Crystal record: KNa2P (Fm-3m)

KNa2P was modelled from KNa2Sb (Fm-3m) by replacing Sb by P.

The geometry is from PBEsol (VASP, 450 eV cutoff) under symmetry constraints. Single-point runs followed with the hybrid B3PW91 (PySCF). Values from the machine-learned potential PET-OMat-S and SCAN (GPAW) follow a separate relaxation.

Computing times, on virtual CPUs of a shared Intel Xeon server
Method | k-points | One run
PBEsol (VASP) | 6×6×6 | not given
SCAN (GPAW) | 6×6×6 | 47 s on 2 CPUs
B3PW91 (PySCF) | 3×3×3 | not given
PET-OMat-S | n/a | under 1 s on 1 CPU
One run is the wall time to compute the 4-atom cell from scratch, at fixed geometry with those k-points, plus any analysis of its bands, orbitals and charges, which differs between methods.

The formation energy's elemental references include orthorhombic P.

The crystal is cubic (Fm-3m). Its primitive cell in fractional coordinates:
a, b, c = 5.065, 5.065, 5.065 Å; α, β, γ = 60°, 60°, 60°
Na 0.25 0.25 0.25
Na 0.75 0.75 0.75
K 0.5 0.5 0.5
P 0 0 0

Property | Method and value
Band gap (eV) | PBEsol gives 0.98, B3PW91 gives 2.27, SCAN gives 1.68
Formation energy (eV/atom) | PBEsol gives −0.273, PET-OMat-S gives −0.268
Volume per atom (Å³) | PBEsol gives 22.97, PET-OMat-S gives 24.01, SCAN gives 22.88
Bulk modulus (GPa) | PBEsol gives 25, PET-OMat-S gives 22
Harmonic-mean electron mass (m_e) | PBEsol gives 0.120
Harmonic-mean hole mass (m_e) | PBEsol gives 0.31
Shear modulus (GPa) | PBEsol gives 15, PET-OMat-S gives 12
Debye temperature from elasticity (K) | PBEsol gives 312, PET-OMat-S gives 277
Highest TO phonon at Γ (cm⁻¹) | PBEsol gives 168, PET-OMat-S gives 161

In PBEsol the gap is direct; the valence edge is mainly P p; the conduction edge is mainly P s and Na s. Local-orbital PBEsol+D3(BJ) in the program SIESTA disagrees on the formation energy, giving −0.415 eV/atom.

At 0 K, PBEsol finds no imaginary vibration at the zone centre.